Relaxed structures: BaSrNb2O6

In BaSrNb2O6 at 10 GPa, every Sr atom was replaced by Ca, Sn or Pb. Each began in the structure of BaSrNb2O6, and the atoms and the lattice relaxed at 10 GPa within its symmetry.

BaCaNb2O6 (P4/mmm), at 10 GPa, relaxed in r2SCAN (VASP):
{"group": "P4/mmm", "cell": {"a": 3.986, "c": 7.958}, "sites": [["Ba", "1c", 0.5, 0.5, 0], ["Ca", "1d", 0.5, 0.5, 0.5], ["Nb", "2g", 0, 0, 0.2558], ["O", "1a", 0, 0, 0], ["O", "1b", 0, 0, 0.5], ["O", "4i", 0, 0.5, 0.2615]]}

BaCaNb2O6 (P4/mmm), at 10 GPa, relaxed in PBEsol (VASP):
{"group": "P4/mmm", "cell": {"a": 3.964, "c": 7.914}, "sites": [["Ba", "1c", 0.5, 0.5, 0], ["Ca", "1d", 0.5, 0.5, 0.5], ["Nb", "2g", 0, 0, 0.2549], ["O", "1a", 0, 0, 0], ["O", "1b", 0, 0, 0.5], ["O", "4i", 0, 0.5, 0.2605]]}

BaSnNb2O6 (P4/mmm), at 10 GPa, relaxed in r2SCAN (VASP):
{"group": "P4/mmm", "cell": {"a": 4.006, "c": 8.022}, "sites": [["Ba", "1c", 0.5, 0.5, 0], ["Nb", "2g", 0, 0, 0.2519], ["O", "1a", 0, 0, 0], ["O", "1b", 0, 0, 0.5], ["O", "4i", 0, 0.5, 0.2528], ["Sn", "1d", 0.5, 0.5, 0.5]]}

BaSnNb2O6 (P4/mmm), at 10 GPa, relaxed in PBEsol (VASP):
{"group": "P4/mmm", "cell": {"a": 3.981, "c": 7.977}, "sites": [["Ba", "1c", 0.5, 0.5, 0], ["Nb", "2g", 0, 0, 0.2514], ["O", "1a", 0, 0, 0], ["O", "1b", 0, 0, 0.5], ["O", "4i", 0, 0.5, 0.2518], ["Sn", "1d", 0.5, 0.5, 0.5]]}

BaPbNb2O6 (P4/mmm), at 10 GPa, relaxed in r2SCAN (VASP):
{"group": "P4/mmm", "cell": {"a": 4.013, "c": 8.034}, "sites": [["Ba", "1c", 0.5, 0.5, 0], ["Nb", "2g", 0, 0, 0.251], ["O", "1a", 0, 0, 0], ["O", "1b", 0, 0, 0.5], ["O", "4i", 0, 0.5, 0.2523], ["Pb", "1d", 0.5, 0.5, 0.5]]}

BaPbNb2O6 (P4/mmm), at 10 GPa, relaxed in PBEsol (VASP):
{"group": "P4/mmm", "cell": {"a": 3.989, "c": 7.989}, "sites": [["Ba", "1c", 0.5, 0.5, 0], ["Nb", "2g", 0, 0, 0.2506], ["O", "1a", 0, 0, 0], ["O", "1b", 0, 0, 0.5], ["O", "4i", 0, 0.5, 0.2513], ["Pb", "1d", 0.5, 0.5, 0.5]]}
